Relaxed structures: AlF3

In AlF3, a fraction x of the Al atoms was replaced by In. Every composition used one cell of 12 atoms with 3 of these sites, and the atoms and the lattice relaxed.

AlF3 (R-3m), relaxed in PBEsol (VASP):
{"group": "R-3m", "cell": {"a": 5.104, "c": 6.248}, "sites": [["Al", "3a", 0, 0, 0], ["F", "9d", 0, 0.5, 0.5]]}

InF3 (R-3m), relaxed in PBEsol (VASP):
{"group": "R-3m", "cell": {"a": 5.861, "c": 7.183}, "sites": [["F", "9d", 0, 0.5, 0.5], ["In", "3a", 0, 0, 0]]}
